Relaxed structures: CsScMnBr6

In CsScMnBr6, every Br atom was replaced by Cl or I. Each began in the structure of CsScMnBr6, and the atoms and the lattice relaxed within its symmetry.

CsScMnBr6 (P312), spin-polarized, relaxed in PBEsol (VASP):
{"group": "P312", "cell": {"a": 6.824, "c": 8.118}, "sites": [["Br", "6l", 0.3322, 0.0353, 0.6873], ["Cs", "1c", "1/3", "2/3", 0], ["Mn", "1f", "2/3", "1/3", 0.5], ["Sc", "1b", 0, 0, 0.5]]}

CsScMnBr6 (P312), spin-polarized, relaxed in r2SCAN (VASP):
{"group": "P312", "cell": {"a": 6.914, "c": 8.252}, "sites": [["Br", "6l", 0.3303, 0.0335, 0.6857], ["Cs", "1c", "1/3", "2/3", 0], ["Mn", "1f", "2/3", "1/3", 0.5], ["Sc", "1b", 0, 0, 0.5]]}

CsScMnCl6 (P312), spin-polarized, relaxed in PBEsol (VASP):
{"group": "P312", "cell": {"a": 6.486, "c": 7.689}, "sites": [["Cl", "6l", 0.3311, 0.0404, 0.686], ["Cs", "1c", "1/3", "2/3", 0], ["Mn", "1f", "2/3", "1/3", 0.5], ["Sc", "1b", 0, 0, 0.5]]}

CsScMnCl6 (P312), spin-polarized, relaxed in r2SCAN (VASP):
{"group": "P312", "cell": {"a": 6.551, "c": 7.829}, "sites": [["Cl", "6l", 0.3294, 0.0373, 0.6838], ["Cs", "1c", "1/3", "2/3", 0], ["Mn", "1f", "2/3", "1/3", 0.5], ["Sc", "1b", 0, 0, 0.5]]}

CsScMnI6 (P312), spin-polarized, relaxed in r2SCAN (VASP):
{"group": "P312", "cell": {"a": 7.473, "c": 8.83}, "sites": [["Cs", "1c", "1/3", "2/3", 0], ["I", "6l", 0.3321, 0.0302, 0.6882], ["Mn", "1f", "2/3", "1/3", 0.5], ["Sc", "1b", 0, 0, 0.5]]}

CsScMnCl6 (P312), held on the lattice of CsScMnBr6, spin-polarized, relaxed in HSE06 (VASP):
{"group": "P312", "cell": {"a": 6.976, "c": 8.209}, "sites": [["Cl", "6l", 0.3245, 0.0529, 0.6734], ["Cs", "1c", "1/3", "2/3", 0], ["Mn", "1f", "2/3", "1/3", 0.5], ["Sc", "1b", 0, 0, 0.5]]}

CsScMnCl6 (P312), held on the lattice of CsScMnBr6, spin-polarized, relaxed in PBEsol (VASP):
{"group": "P312", "cell": {"a": 6.824, "c": 8.118}, "sites": [["Cl", "6l", 0.3286, 0.0531, 0.6742], ["Cs", "1c", "1/3", "2/3", 0], ["Mn", "1f", "2/3", "1/3", 0.5], ["Sc", "1b", 0, 0, 0.5]]}

CsScMnCl6 (P312), held on the lattice of CsScMnBr6, spin-polarized, relaxed in r2SCAN (VASP):
{"group": "P312", "cell": {"a": 6.914, "c": 8.253}, "sites": [["Cl", "6l", 0.3265, 0.0494, 0.6722], ["Cs", "1c", "1/3", "2/3", 0], ["Mn", "1f", "2/3", "1/3", 0.5], ["Sc", "1b", 0, 0, 0.5]]}
